Relaxed structures: AlCl3

Hydrostatic pressure was applied to AlCl3. The atoms and the lattice relaxed at each pressure.

AlCl3 (C2/m), at 1 GPa, relaxed in PBE+D3(BJ) (VASP):
{"group": "C2/m", "cell": {"a": 5.886, "b": 10.187, "c": 6.009, "beta": 108.66}, "sites": [["Al", "4g", 0, 0.1665, 0], ["Cl", "4i", 0.2213, 0, 0.2352], ["Cl", "8j", 0.2476, 0.1766, 0.7678]]}

AlCl3 (C2/m), at 2 GPa, relaxed in PBE+D3(BJ) (VASP):
{"group": "C2/m", "cell": {"a": 5.843, "b": 10.112, "c": 5.905, "beta": 108.96}, "sites": [["Al", "4g", 0, 0.1665, 0], ["Cl", "4i", 0.2256, 0, 0.2396], ["Cl", "8j", 0.2473, 0.1753, 0.764]]}

AlCl3 (C2/m), at 4 GPa, relaxed in PBE+D3(BJ) (VASP):
{"group": "C2/m", "cell": {"a": 5.769, "b": 9.985, "c": 5.765, "beta": 109.27}, "sites": [["Al", "4g", 0, 0.1664, 0], ["Cl", "4i", 0.2318, 0, 0.2454], ["Cl", "8j", 0.2475, 0.1732, 0.7589]]}
